Crystal record: Fe4Ti2SiGe (P4/mmm)

Fe4Ti2SiGe was built from Fe2AlGe (Fm-3m) by replacing Al by Ti, then making a 1 + 1 superlattice of Ge and Si (001) planes (on the ordered crystal's own axes).

We optimised the atoms and lattice with plane-wave HSE06 in VASP, keeping the symmetry. For comparison we relaxed it with r2SCAN (VASP).

Computing times, on virtual CPUs of a shared Intel Xeon server
Method | k-points | One run
HSE06 (VASP) | 4×4×3 | 6.6 min on 16 CPUs
r2SCAN (VASP) | 6×6×4 | 2.3 min on 1 CPU
SCAN+rVV10 (VASP) | 6×6×4 | 3.7 min on 1 CPU
LC-ωPBE (VASP) | 3×3×2 | 5.5 min on 2 CPUs
RPA@r2SCAN (VASP) | n/a | 72 min on 16 CPUs
One run is the wall time to compute the 8-atom cell from scratch, at fixed geometry with those k-points, plus any analysis of its bands, orbitals and charges, which differs between methods. Semilocal runs correct the energies, forces and stresses of HSE06 (VASP) for a coarse k-mesh, and a single run's time leaves them out. The RPA's time for a cell covers about twenty starts of its program, on the primitive cell and several k-meshes, which count as one run.

The properties listed below are for a state with no moment on Fe. The HSE06 k-mesh is coarse, which can put its gap about 0.05 eV off.

data_Fe4Ti2SiGe
_symmetry_space_group_name_H-M 'P4/mmm'
_symmetry_Int_Tables_number 123
_cell_length_a 4.006
_cell_length_b 4.006
_cell_length_c 5.672
_cell_angle_alpha 90
_cell_angle_beta 90
_cell_angle_gamma 90
loop_
_atom_site_label
_atom_site_fract_x
_atom_site_fract_y
_atom_site_fract_z
Ti1 0 0 0
Ti2 0.5 0.5 0.5
Fe1 0 0.5 0.2457
Si1 0.5 0.5 0
Ge1 0 0 0.5

Band gap (eV): HSE06 gives 1.87, r2SCAN gives 0.62
Formation energy (eV/atom): HSE06 gives −0.202, r2SCAN gives −0.423
Volume per atom (Å³): HSE06 gives 11.38, r2SCAN gives 11.54
Harmonic-mean hole mass (m_e): r2SCAN gives 0.44

LC-ωPBE typically makes a semiconductor's gap 4.5 eV too wide. The hybrid LC-ωPBE in the program VASP disagrees on the band gap, giving 6.42 eV. PBEsol in the program VASP disagrees on the formation energy, giving −0.694 eV/atom. SCAN in the program GPAW has no result, as it didn't converge within the allowed steps.

At 0 K, the machine-learned potential PET-OMat-S+D3(BJ) finds no imaginary vibration in a supercell of 64 atoms. The RPA's numerical error is about 5 meV per atom in a crystal with a clear gap and 15 in one without, or at times three times that, so it doesn't resolve smaller differences. Its formation energies count from magnetic elements whose own energies can be 0.1 to 0.2 eV per atom off. In RPA@r2SCAN (VASP), at the HSE06 geometry, this crystal's formation energy from the elements is −0.493 eV/atom.